Co2GeS2Se (P21)

The starting structure is that of CoSbS (P2_13), with Sb replaced by equal parts of Ge and Se in one ordered arrangement.

Structure relaxed by PBEsol in the program GPAW. Also run on that structure: mBJ (VASP). Relaxed separately: the machine-learned potential PET-OMat-S.

Computing times, on virtual CPUs of a shared server
Method | k-points | One run
PBEsol (GPAW) | 5×5×5 | 2.4 min on 4 CPUs
mBJ (VASP) | 5×5×5 | not given
PET-OMat-S | n/a | under 1 s on 1 CPU
One run is the wall time to compute the 12-atom cell from scratch, at fixed geometry with those k-points, plus any analysis of its bands, orbitals and charges, which differs between methods.

The properties listed below are for a state with no moment on Co. The formation energy's elemental references include the S8 molecule.

The crystal is monoclinic, P21 (No. 4), with a = 5.521 Å, b = 5.518 Å, c = 5.530 Å, β = 91.5°. Its sites are S 2a (0.372, 0.379, 0.373), 2a (0.881, 0.122, 0.127); Co 2a (0.015, 0.488, 0.238), 2a (0.510, 0.012, 0.260); Ge 2a (0.121, 0.876, 0.377); Se 2a (0.371, 0.123, 0.868).

At 0 K, PET-OMat-S finds no imaginary vibration at the zone centre.

Method | Band gap (eV) | Formation energy (eV/atom) | Volume per atom (Å³) | Bulk modulus (GPa)
PBEsol | 0.07 | −0.492 | 14.04 | n/a
mBJ | 0.26 | n/a | n/a | n/a
PET-OMat-S | n/a | −0.362 | 14.66 | 128